Computed properties of LaPrSc2Pt4Zn2 (C222)

This crystal was modelled from LaScPt2Zn (I-4m2) by replacing 50% of the La by Pr in an ordered pattern.

How was it computed?
VASP relaxed the cell in PBEsol, with PBE PAW potentials (Sc_sv, Zn, La, Pr, Pt), a 500 eV cutoff, Gaussian smearing of 0.1 eV. That geometry also served for the hybrid HSE06 (our DFT code). A copy was also relaxed with the machine-learned potential PET-OMat-S.

Computing times, on virtual CPUs of a shared AMD EPYC server
Method | k-points | One run
PBEsol (VASP) | 5×6×6 | not given
r2SCAN (VASP) | 5×6×6 | not given
HSE06 (our DFT code) | 5×6×6 | 11 min on 16 CPUs
PET-OMat-S | n/a | under 1 s on 1 CPU
One run is the wall time to compute the 10-atom cell from scratch, at fixed geometry with those k-points, plus any analysis of its bands, orbitals and charges, which differs between methods.

PBEsol: Without U the 4f levels lie too near the Fermi level. HSE06: An open 4f shell can settle in one of several states, which need not be the lowest. HSE06 tends to make a metal's bands too wide and its moments too large, so a GGA is often nearer to measurement. The spins were started parallel, and another order may lie lower.

Where are the atoms?
The crystal is orthorhombic, C222 (No. 21), with a = 5.693 Å, b = 12.339 Å, c = 5.696 Å. Its sites are Sc 4k (1/4, 1/4, 0.248); Zn 4k (1/4, 1/4, 0.749); Pr 2a (0, 0, 0); La 2c (0, 1/2, 1/2); Pt 4g (0, 0.3913, 0), 4h (0, 0.1090, 1/2).

What is known of its stability?
At 0 K, PET-OMat-S finds no imaginary vibration in a supercell of 80 atoms.

What does the calculation predict?
Formation energy (eV/atom): PBEsol gives −0.926, PET-OMat-S gives −0.989
Spin moment per atom (μB): PBEsol gives 0.24, HSE06 gives 0.22
Volume per atom (Å³): PBEsol gives 20.00, PET-OMat-S gives 21.05
Bulk modulus (GPa): PET-OMat-S gives 99

It has no band gap in PBEsol, and the states at the Fermi level are mainly Pr f. It has none in HSE06 either. PBEsol in our DFT code has no result, as its electronic state failed the program's own checks. PBEsol+U in our DFT code has no result, as it didn't converge within the allowed steps.